Relaxed structures: Sb2Se3

One point defect at a time was put into Sb2Se3: Se vacancy (1-fold site); Se vacancy (2-fold site). The perfect cell has 40 atoms. Its lattice was held, and the atoms relaxed.

A neutral Se vacancy (2-fold site) in Sb2Se3 (Pnma), 40-atom cell, relaxed in PBE+D3(BJ) (VASP):
39
Lattice="0 -7.9791 0 11.6754 0 0 0 3.9895 11.3126" pbc="T T T"
Sb 1.767 -4.987 0.492
Sb 1.803 -0.997 0.469
Se 7.296 -0.997 0.63
Se 11.06 -0.997 1.546
Se 11.024 -4.987 1.579
Sb 6.117 -6.787 1.838
Sb 6.117 -3.186 1.838
Se 2.539 -6.986 2.285
Se 2.539 -2.987 2.285
Se 8.401 -3.032 3.335
Se 8.401 1.037 3.335
Sb 0.228 -2.997 3.758
Sb 0.228 1.002 3.758
Se 5.178 -0.997 4.049
Se 5.203 -4.987 4.13
Se 1.498 -4.987 5.097
Sb 7.674 -4.987 5.131
Se 1.474 -0.997 5.146
Sb 7.564 -0.997 5.137
Sb 4.09 -2.991 6.02
Sb 4.09 0.996 6.02
Se 10.132 -3.012 6.297
Se 10.132 1.018 6.297
Se 6.501 -2.979 7.115
Se 6.501 0.984 7.115
Sb 11.447 -4.987 7.639
Sb 11.339 -0.997 7.647
Se 3.348 -4.987 7.867
Se 3.332 -0.997 7.85
Se 9.151 2.992 9.123
Sb 5.602 -0.997 9.222
Se 9.048 -0.997 9.195
Sb 5.611 2.992 9.393
Se 0.615 -2.985 9.862
Se 0.615 0.99 9.862
Se 4.372 -2.94 10.697
Se 4.372 0.946 10.697
Sb 9.878 -3.026 10.948
Sb 9.878 1.031 10.948
